Relaxed structures: Ca2Si3C

In Ca2Si3C, one C atom in 4 was replaced by B, P or Cl. All runs used one cell of 24 atoms, in which the atoms and the lattice relaxed.

B substituting for C in Ca2Si3C (R32), 1 in 4, relaxed in PBE (VASP):
{"group": "R3", "cell": {"a": 8.392, "c": 21.383}, "sites": [["B", "3a", 0, 0, 0.3563], ["C", "3a", 0, 0, 0.1517], ["C", "3a", 0, 0, 0.6393], ["C", "3a", 0, 0, 0.8577], ["Ca", "3a", 0, 0, 0.4984], ["Ca", "3a", 0, 0, 0.9927], ["Ca", "9b", 0.0886, 0.4202, 0.4156], ["Ca", "9b", 0.0996, 0.4329, 0.9177], ["Si", "9b", 0.0507, 0.8, 0.1359], ["Si", "9b", 0.0643, 0.807, 0.6326], ["Si", "9b", 0.1185, 0.7223, 0.034], ["Si", "9b", 0.1352, 0.7241, 0.5322]]}

P substituting for C in Ca2Si3C (R32), 1 in 4, relaxed in PBE (VASP):
{"group": "R3", "cell": {"a": 8.502, "c": 21.664}, "sites": [["C", "3a", 0, 0, 0.1476], ["C", "3a", 0, 0, 0.3659], ["C", "3a", 0, 0, 0.8357], ["Ca", "3a", 0, 0, 0.0194], ["Ca", "3a", 0, 0, 0.4953], ["Ca", "9b", 0.0153, 0.2419, 0.7488], ["Ca", "9b", 0.084, 0.4149, 0.92], ["P", "3a", 0, 0, 0.636], ["Si", "9b", 0.0215, 0.6035, 0.2962], ["Si", "9b", 0.0608, 0.8077, 0.1381], ["Si", "9b", 0.138, 0.7133, 0.5256], ["Si", "9b", 0.143, 0.7306, 0.038]]}

Cl substituting for C in Ca2Si3C (R32), 1 in 4, relaxed in PBE (VASP):
{"group": "R3", "cell": {"a": 8.633, "c": 22.473}, "sites": [["C", "3a", 0, 0, 0.1317], ["C", "3a", 0, 0, 0.378], ["C", "3a", 0, 0, 0.8279], ["Ca", "3a", 0, 0, 0.0149], ["Ca", "3a", 0, 0, 0.4977], ["Ca", "9b", 0.01, 0.2442, 0.7539], ["Ca", "9b", 0.0106, 0.2823, 0.2547], ["Cl", "3a", 0, 0, 0.6818], ["Si", "9b", 0.0521, 0.7156, 0.6212], ["Si", "9b", 0.0601, 0.8111, 0.1333], ["Si", "9b", 0.1324, 0.6892, 0.5228], ["Si", "9b", 0.1522, 0.7337, 0.0368]]}
